In2TlAl2Sb5 (Imm2)

This crystal was derived from In2GaAl2Sb5 (Imm2; itself made from GaAl4Sb5 by substitution) by replacing Ga by Tl.

Our DFT code relaxed the cell in r2SCAN, with our DFT code's soft PAW datasets, plane waves to 500 eV, Gaussian smearing of 0.02 eV. That geometry also served for the hybrid HSE06 (VASP). A copy was also relaxed with PBEsol (our DFT code).

Computing times, on virtual CPUs of a shared Intel Xeon server
Method | k-points | One run
r2SCAN (our DFT code) | 5×5×5 | 2.9 min on 1 CPU
r2SCAN (VASP) | 5×5×5 | not given
PBEsol (our DFT code) | 5×5×5 | 2.4 min on 1 CPU
SCAN+rVV10 (VASP) | 5×5×5 | not given
r2SCAN+SOC (our DFT code) | 5×5×5 | 2.3 min on 4 CPUs
r2SCAN50 (VASP) | 3×3×3 | not given
HSE06 (VASP) | 3×3×3 | not given
One run is the wall time to compute the 10-atom cell from scratch, at fixed geometry with those k-points, plus any analysis of its bands, orbitals and charges, which differs between methods.

Spin-orbit coupling is left out of the properties listed below, though the crystal holds Sb and Tl.

Property | Method and value
Band gap (eV) | r2SCAN gives 0.22, HSE06 gives 0.45, PBEsol gives 0.00
Formation energy (eV/atom) | r2SCAN gives −0.172, PBEsol gives −0.029
Volume per atom (Å³) | r2SCAN gives 33.13, PBEsol gives 32.68
Bulk modulus (GPa) | PBEsol gives 45
Shear modulus (GPa) | PBEsol gives 22
Debye temperature from elasticity (K) | PBEsol gives 208

The r2SCAN gap is so narrow that the bands may be crossed or inverted. r2SCAN50 typically makes a semiconductor's gap 2.2 eV too wide. The hybrid r2SCAN50 in the program VASP disagrees on the band gap, giving 2.23 eV.

At 0 K, r2SCAN finds no imaginary vibration at the zone centre.

The crystal is orthorhombic (Imm2). Its primitive cell in extended XYZ format, in Å:
10
Lattice="-4.5486 0 0 0 0 -6.4072 2.2743 -11.3677 -3.2036" pbc="T T T"
Al -2.274 -6.741 -3.217
Al 0 -4.627 -6.421
Tl 0 0 -6.397
In 0 -8.959 -6.405
In -2.274 -2.408 -3.201
Sb -2.274 0 -4.676
Sb -2.274 -8.937 -4.737
Sb 0 -6.697 -8.136
Sb -2.274 -4.67 -4.933
Sb 0 -2.431 -1.534